Relaxed structures: HfTiWC

In HfTiWC, every Ti atom was replaced by Zr or Ta. Each began in the structure of HfTiWC, and the atoms and the lattice relaxed within its symmetry.

HfTiWC (P-6m2), unstable to distortion according to a learned potential, relaxed in PBEsol (GPAW):
{"group": "P-6m2", "cell": {"a": 3.056, "c": 14.677}, "sites": [["C", "2g", 0, 0, 0.2375], ["Hf", "2i", "2/3", "1/3", 0.3318], ["Ti", "1d", "1/3", "2/3", 0.5], ["Ti", "1e", "2/3", "1/3", 0], ["W", "2h", "1/3", "2/3", 0.1575]]}

HfTiWC (P-6m2), unstable to distortion according to a learned potential, relaxed in PW91 (VASP):
{"group": "P-6m2", "cell": {"a": 3.086, "c": 14.793}, "sites": [["C", "2g", 0, 0, 0.2375], ["Hf", "2i", "2/3", "1/3", 0.3309], ["Ti", "1d", "1/3", "2/3", 0.5], ["Ti", "1e", "2/3", "1/3", 0], ["W", "2h", "1/3", "2/3", 0.1571]]}

HfZrWC (P-6m2), unstable to distortion according to a learned potential, relaxed in PBEsol (GPAW):
{"group": "P-6m2", "cell": {"a": 3.099, "c": 15.419}, "sites": [["C", "2g", 0, 0, 0.2372], ["Hf", "2i", "2/3", "1/3", 0.3245], ["W", "2h", "1/3", "2/3", 0.1627], ["Zr", "1d", "1/3", "2/3", 0.5], ["Zr", "1e", "2/3", "1/3", 0]]}

HfTaWC (P-6m2), unstable to distortion according to a learned potential, relaxed in PBEsol (GPAW):
{"group": "P-6m2", "cell": {"a": 3.045, "c": 14.946}, "sites": [["C", "2g", 0, 0, 0.238], ["Hf", "2i", "2/3", "1/3", 0.3304], ["Ta", "1d", "1/3", "2/3", 0.5], ["Ta", "1e", "2/3", "1/3", 0], ["W", "2h", "1/3", "2/3", 0.1596]]}

HfTaWC (P-6m2), unstable to distortion according to a learned potential, relaxed in PW91 (VASP):
{"group": "P-6m2", "cell": {"a": 3.075, "c": 15.077}, "sites": [["C", "2g", 0, 0, 0.2384], ["Hf", "2i", "2/3", "1/3", 0.3297], ["Ta", "1d", "1/3", "2/3", 0.5], ["Ta", "1e", "2/3", "1/3", 0], ["W", "2h", "1/3", "2/3", 0.1597]]}

HfZrWC (P-6m2), held on the lattice of HfTiWC, relaxed in r2SCAN (VASP):
{"group": "P-6m2", "cell": {"a": 3.075, "c": 14.762}, "sites": [["C", "2g", 0, 0, 0.24], ["Hf", "2i", "2/3", "1/3", 0.3297], ["W", "2h", "1/3", "2/3", 0.1622], ["Zr", "1d", "1/3", "2/3", 0.5], ["Zr", "1e", "2/3", "1/3", 0]]}

HfZrWC (P-6m2), held on the lattice of HfTiWC, relaxed in PBEsol (GPAW):
{"group": "P-6m2", "cell": {"a": 3.056, "c": 14.677}, "sites": [["C", "2g", 0, 0, 0.2398], ["Hf", "2i", "2/3", "1/3", 0.3306], ["W", "2h", "1/3", "2/3", 0.1625], ["Zr", "1d", "1/3", "2/3", 0.5], ["Zr", "1e", "2/3", "1/3", 0]]}
